Relaxed structures: BaP2O4H4

One point defect at a time was put into BaP2O4H4: O vacancy; Ba vacancy. The perfect cell has 44 atoms. Its lattice was held, and the atoms relaxed.

BaP2O4H4 (P2/c), relaxed in r2SCAN+D3(BJ) (VASP):
{"group": "P2/c", "cell": {"a": 8.071, "b": 6.117, "c": 6.257, "beta": 112.81}, "sites": [["Ba", "2e", 0, 0.25, 0.25], ["H", "4g", 0.4176, 0.1197, 0.0789], ["H", "4g", 0.4176, 0.3802, 0.8387], ["O", "4g", 0.1944, 0.1043, 0.6975], ["O", "4g", 0.1944, 0.3957, 0.9969], ["P", "4g", 0.2998, 0.25, 0.8999]]}

BaP2O4H4 (started in P2/c), relaxed in rev-vdW-DF2 (VASP) (doubtful: it relaxed to a cell whose proportions differ from the given one's by over 8%):
{"group": "Ccce", "origin": 2, "cell": {"a": 6.254, "b": 15.186, "c": 6.146}, "sites": [["Ba", "4b", 0, 0.25, 0.75], ["H", "16i", 0.1227, 0.0442, 0.3807], ["O", "16i", 0.1503, 0.1545, 0.1027], ["P", "8f", 0, 0.1023, 0.25]]}

A neutral O vacancy in BaP2O4H4 (P2/c), 44-atom cell, relaxed in r2SCAN+D3(BJ) (VASP):
43
Lattice="-3.1286 -7.4396 0 -6.2573 0 -6.1167 6.2573 0 -6.1167" pbc="T T T"
O -4.067 -5.996 -10.045
H -2.383 -4.327 -9.959
H -0.748 -3.082 -9.99
O 0.921 -1.399 -10.044
Ba -0.033 -7.423 -9.16
P -3.133 -5.204 -9.159
P -0.004 -2.217 -9.175
Ba -3.139 -0.044 -9.15
H 0.754 -3.105 -8.397
O -2.183 -5.989 -8.276
H -3.872 -4.33 -8.347
O -0.942 -1.454 -8.268
O -5.309 -6.04 -6.993
O 0.936 -5.993 -7.028
O -4.063 -1.402 -6.987
O 2.195 -1.449 -7.02
H -6.981 -4.361 -6.931
H -0.758 -4.335 -6.884
H 3.871 -3.122 -6.926
H -2.374 -3.085 -6.722
Ba -3.107 -7.43 -6.154
P -6.226 -5.217 -6.114
P 0 -5.231 -6.115
P 3.129 -2.237 -6.128
Ba -6.234 -0.011 -6.125
P -3.046 -2.064 -5.986
H -5.454 -4.325 -5.354
H 0.754 -4.377 -5.296
H 2.369 -3.106 -5.33
O -7.165 -5.975 -5.2
O -0.931 -6.043 -5.241
H -3.789 -3.033 -5.246
O 4.071 -1.457 -5.24
O -4.076 -6.077 -3.966
O 0.898 -1.446 -3.989
H -2.402 -4.404 -3.937
H -0.818 -3.067 -3.913
P -3.144 -5.253 -3.103
P -0.039 -2.223 -3.094
H -3.906 -4.355 -2.341
H 0.702 -3.124 -2.314
O -2.201 -5.997 -2.186
O -0.972 -1.44 -2.201

A neutral O vacancy in BaP2O4H4 (P2/c), 44-atom cell, relaxed in rev-vdW-DF2 (VASP) (doubtful: it relaxed to a cell whose proportions differ from the given one's by over 8%):
43
Lattice="-3.127 -7.593 0 -6.254 0 -6.146 6.254 0 -6.146" pbc="T T T"
O -4.066 -6.148 -10.11
O 0.935 -1.412 -10.103
H -2.365 -4.461 -10.013
H -0.765 -3.099 -10.026
Ba -0.034 -7.573 -9.2
P -3.131 -5.345 -9.209
P 0.002 -2.225 -9.213
Ba -3.138 -0.04 -9.191
H -3.888 -4.466 -8.394
H 0.77 -3.119 -8.422
O -2.178 -6.137 -8.31
O -0.933 -1.439 -8.298
O 0.932 -6.147 -7.067
O 2.191 -1.449 -7.057
O -5.298 -6.182 -7.033
H -6.997 -4.495 -6.963
H 3.885 -3.139 -6.963
O -4.065 -1.399 -7.032
H -0.772 -4.462 -6.919
H -2.369 -3.11 -6.802
Ba -3.099 -7.574 -6.181
P 3.128 -2.251 -6.154
Ba -6.228 -0.017 -6.155
P -6.225 -5.358 -6.14
P -0.001 -5.366 -6.142
P -3.04 -2.089 -6.03
H -5.444 -4.457 -5.369
H 2.352 -3.13 -5.356
H 0.775 -4.507 -5.322
H -3.802 -3.087 -5.313
O -0.939 -6.178 -5.25
O -7.166 -6.132 -5.218
O 4.072 -1.466 -5.249
O -4.081 -6.22 -3.993
O 0.901 -1.453 -4.02
H -2.398 -4.521 -3.945
H -0.817 -3.107 -3.92
P -3.149 -5.387 -3.111
P -0.033 -2.238 -3.103
H -3.932 -4.493 -2.336
H 0.731 -3.127 -2.303
O -2.2 -6.143 -2.185
O -0.981 -1.446 -2.208

A neutral Ba vacancy in BaP2O4H4 (P2/c), 44-atom cell, relaxed in r2SCAN+D3(BJ) (VASP):
{"group": "C2", "cell": {"a": 12.515, "b": 12.233, "c": 8.071, "beta": 112.81}, "sites": [["Ba", "2a", 0, 0.4999, 0], ["Ba", "4c", 0.2472, 0.751, 0.9942], ["H", "4c", 0.0437, 0.1832, 0.4164], ["H", "4c", 0.0683, 0.4511, 0.5532], ["H", "4c", 0.0693, 0.6713, 0.4582], ["H", "4c", 0.0837, 0.9384, 0.5867], ["H", "4c", 0.1549, 0.3269, 0.4508], ["H", "4c", 0.1666, 0.8129, 0.4287], ["H", "4c", 0.2119, 0.5634, 0.5869], ["H", "4c", 0.2138, 0.0436, 0.5447], ["O", "4c", 0.0204, 0.3234, 0.8042], ["O", "4c", 0.0343, 0.806, 0.7545], ["O", "4c", 0.1175, 0.6753, 0.2032], ["O", "4c", 0.1261, 0.5693, 0.8052], ["O", "4c", 0.1402, 0.0994, 0.7616], ["O", "4c", 0.1546, 0.1944, 0.2368], ["O", "4c", 0.2231, 0.4322, 0.1951], ["O", "4c", 0.2453, 0.9084, 0.2224], ["P", "4c", 0.0764, 0.7427, 0.3241], ["P", "4c", 0.0817, 0.2559, 0.3157], ["P", "4c", 0.1691, 0.4969, 0.694], ["P", "4c", 0.1804, 0.0044, 0.6844]]}

A neutral Ba vacancy in BaP2O4H4 (P2/c), 44-atom cell, relaxed in rev-vdW-DF2 (VASP) (doubtful: it relaxed to a cell whose proportions differ from the given one's by over 8%):
{"group": "C2", "cell": {"a": 12.508, "b": 12.292, "c": 8.212, "beta": 112.38}, "sites": [["Ba", "2a", 0, 0.5002, 0], ["Ba", "4c", 0.2482, 0.7504, 0.9959], ["H", "4c", 0.0436, 0.1876, 0.4166], ["H", "4c", 0.067, 0.6675, 0.4506], ["H", "4c", 0.0722, 0.4529, 0.559], ["H", "4c", 0.0812, 0.9355, 0.6], ["H", "4c", 0.1561, 0.3317, 0.4428], ["H", "4c", 0.1654, 0.8115, 0.4233], ["H", "4c", 0.2111, 0.0405, 0.5482], ["H", "4c", 0.2206, 0.5654, 0.6017], ["O", "4c", 0.0217, 0.3261, 0.806], ["O", "4c", 0.0364, 0.8039, 0.7581], ["O", "4c", 0.1174, 0.6738, 0.1988], ["O", "4c", 0.1289, 0.5688, 0.8116], ["O", "4c", 0.1379, 0.1004, 0.7636], ["O", "4c", 0.1532, 0.1953, 0.2333], ["O", "4c", 0.2232, 0.4323, 0.1899], ["O", "4c", 0.2429, 0.9062, 0.2188], ["P", "4c", 0.0753, 0.7403, 0.3196], ["P", "4c", 0.0813, 0.259, 0.3129], ["P", "4c", 0.1728, 0.497, 0.7], ["P", "4c", 0.179, 0.0036, 0.6898]]}
